Computed properties of Pb2PtSeS2 (C2/c)

This crystal was derived from Pb2SnS3 (Imm2) by replacing 33.3% of the S by Se in an ordered pattern, then replacing Sn by Pt.

PBEsol: plane-wave DFT, gave the structure
HSE06: hybrid DFT, relaxed for itself
MACE-MPA-0: machine-learned potential, relaxed for itself
r2SCAN: meta-GGA DFT, relaxed for itself

Computing times, on virtual CPUs of a shared AMD EPYC server
Method | k-points | One run
PBEsol | 5×5×5 | 66 s on 1 CPU
r2SCAN | 5×5×5 | 89 s on 1 CPU
HSE06 | 5×5×5 | 83 s on 8 CPUs
MACE-MPA-0 | n/a | under 1 s on 1 CPU
One run is the wall time to compute the 12-atom cell from scratch, at fixed geometry with those k-points, plus any analysis of its bands, orbitals and charges, which differs between methods.

A machine-learned potential finds that this structure, once disturbed, distorts and gains at least 121 meV per atom. The formation energy's elemental references include the S8 molecule. HSE06 tends to make a metal's bands too wide and its moments too large, so a GGA is often nearer to measurement. The density of states is a broadened average over interpolated bands, and can be 20% or more from the value at the Fermi level itself.

data_Pb2PtSeS2
_symmetry_space_group_name_H-M 'C2/c'
_symmetry_Int_Tables_number 15
_cell_length_a 6.716
_cell_length_b 13.231
_cell_length_c 6.734
_cell_angle_alpha 90
_cell_angle_beta 113.62
_cell_angle_gamma 90
loop_
_atom_site_label
_atom_site_fract_x
_atom_site_fract_y
_atom_site_fract_z
S1 0 0.2441 0.25
Se1 0 0.1208 0.75
S2 0 0.6404 0.25
Pt1 0.25 0.25 0
Pb1 0.2353 0.5843 0.0031

At 0 K, PBEsol finds it unstable, with imaginary vibration at the zone centre (down to 228i cm⁻¹).

Property | Method and value
Formation energy (eV/atom) | PBEsol gives −0.326, HSE06 gives −0.329, MACE-MPA-0 gives −0.329, r2SCAN gives −0.397
Volume per atom (Å³) | PBEsol gives 22.84, HSE06 gives 23.96, MACE-MPA-0 gives 24.53, r2SCAN gives 23.97
Density of states within 0.4 eV of E_F (states/eV per atom) | PBEsol gives 0.34, HSE06 gives 0.25, r2SCAN gives 0.31
Highest phonon at Γ (cm⁻¹) | PBEsol gives 316, MACE-MPA-0 gives 283

It has no band gap in PBEsol. It has none in HSE06 either.